Relaxed structures: Pd2Au5Ag2

The outermost plane of Au on both faces of a (001) film of Pd2Au5Ag2 was replaced by Cu, Zn or Hg. The film has 9 atoms in its cell. They relaxed, at the in-plane lattice that an earlier step gave it.

A (001) film of Pd2Au5Ag2, about 8 Å thick (on the ordered crystal's own axes), relaxed in PBEsol:
9
Lattice="4.9178 0 0 -1.6691 3.692 0 0 0 20.1379" pbc="T T F"
Au -0.806 1.859 6.659
Ag 1.661 2.974 7.322
Au 0.87 0.393 8.279
Pd 3.276 1.481 9.206
Au 0.828 2.598 10.069
Pd 0.05 0.022 10.932
Au 2.456 1.11 11.859
Ag -0.004 2.221 12.815
Au 2.462 3.336 13.479

A (001) film of Pd2Au5Ag2, about 8 Å thick (on the ordered crystal's own axes), with Cu for the outermost Au, relaxed in PBEsol:
9
Lattice="4.9178 0 0 -1.6691 3.692 0 0 0 19.8195" pbc="T T F"
Cu -0.716 1.9 6.788
Ag 1.732 3.006 7.21
Au 0.906 0.41 8.062
Pd 3.289 1.487 9.062
Au 0.828 2.598 9.91
Pd 0.037 0.017 10.758
Au 2.419 1.094 11.757
Ag -0.075 2.189 12.61
Cu 2.372 3.296 13.032

A (001) film of Pd2Au5Ag2, about 8 Å thick (on the ordered crystal's own axes), with Zn for the outermost Au, relaxed in PBEsol:
9
Lattice="4.9178 0 0 -1.6691 3.692 0 0 0 19.8195" pbc="T T F"
Zn -0.791 1.866 6.743
Ag 1.7 2.992 7.205
Au 0.897 0.405 8.033
Pd 3.284 1.485 9.056
Au 0.828 2.598 9.91
Pd 0.041 0.019 10.763
Au 2.429 1.098 11.786
Ag -0.043 2.204 12.614
Zn 2.448 3.33 13.077

A (001) film of Pd2Au5Ag2, about 8 Å thick (on the ordered crystal's own axes), with Hg for the outermost Au, relaxed in PBEsol:
9
Lattice="4.9178 0 0 -1.6691 3.692 0 0 0 19.8195" pbc="T T F"
Hg 4.043 1.828 6.281
Ag 1.619 2.955 7.217
Au 0.844 0.382 8.113
Pd 3.299 1.491 9.015
Au 0.828 2.598 9.91
Pd 0.027 0.012 10.804
Au 2.481 1.122 11.707
Ag 0.037 2.24 12.603
Hg 2.532 3.368 13.538
